Relaxed structures: TiIrO4

Films of TiIrO4 with (010) faces were cut to different thicknesses. Each has the bulk's composition, and bare surfaces. Indices refer to the conventional cell of the ordered crystal (Cmmm). On the tetragonal axes of the simpler crystal in which Ti and Ir aren't told apart, (010) is of the type {110}. The in-plane lattice was held at the bulk's, and all atoms relaxed.

The (010) surface of TiIrO4 (Cmmm), 6.5 Å film, relaxed in PBE (Quantum ESPRESSO):
12
Lattice="3.0818 0 0 0 6.4639 0 0 0 18.8015" pbc="T T F"
O 0 0 6.425
Ir 1.541 0 7.605
O 1.541 2.019 7.663
O 1.541 4.445 7.663
Ti 0 3.232 7.998
O 0 0 8.988
O 0 3.232 9.814
Ti 0 0 10.804
O 1.541 1.213 11.139
O 1.541 5.251 11.139
Ir 1.541 3.232 11.197
O 0 3.232 12.377

The (010) surface of TiIrO4 (Cmmm), 9.8 Å film, relaxed in PBE (Quantum ESPRESSO):
18
Lattice="3.0818 0 0 0 6.4639 0 0 0 22.0661" pbc="T T F"
O 0 0 6.518
Ir 1.541 0 7.696
O 1.541 2.021 7.652
O 1.541 4.443 7.652
Ti 0 3.232 7.926
O 0 0 8.991
O 0 3.232 9.751
Ti 0 0 11.033
O 1.541 1.232 11.033
Ir 1.541 3.232 11.033
O 1.541 5.232 11.033
O 0 3.232 12.315
O 0 0 13.075
Ti 0 3.232 14.14
Ir 1.541 0 14.37
O 1.541 2.021 14.415
O 1.541 4.443 14.415
O 0 0 15.548

The (010) surface of TiIrO4 (Cmmm), 13.1 Å film, relaxed in PBE (Quantum ESPRESSO):
24
Lattice="3.0818 0 0 0 6.4639 0 0 0 25.3306" pbc="T T F"
O 0 0 6.494
Ir 1.541 0 7.668
O 1.541 2.022 7.658
O 1.541 4.441 7.658
Ti 0 3.232 7.962
O 0 0 8.963
O 0 3.232 9.779
Ti 0 0 10.97
O 1.541 1.242 11.01
O 1.541 5.222 11.01
Ir 1.541 3.232 11.1
O 0 3.232 12.349
O 0 0 12.982
Ir 1.541 0 14.231
O 1.541 1.99 14.321
O 1.541 4.474 14.321
Ti 0 3.232 14.36
O 0 0 15.551
O 0 3.232 16.368
Ti 0 0 17.369
O 1.541 1.21 17.673
Ir 1.541 3.232 17.663
O 1.541 5.254 17.673
O 0 3.232 18.837
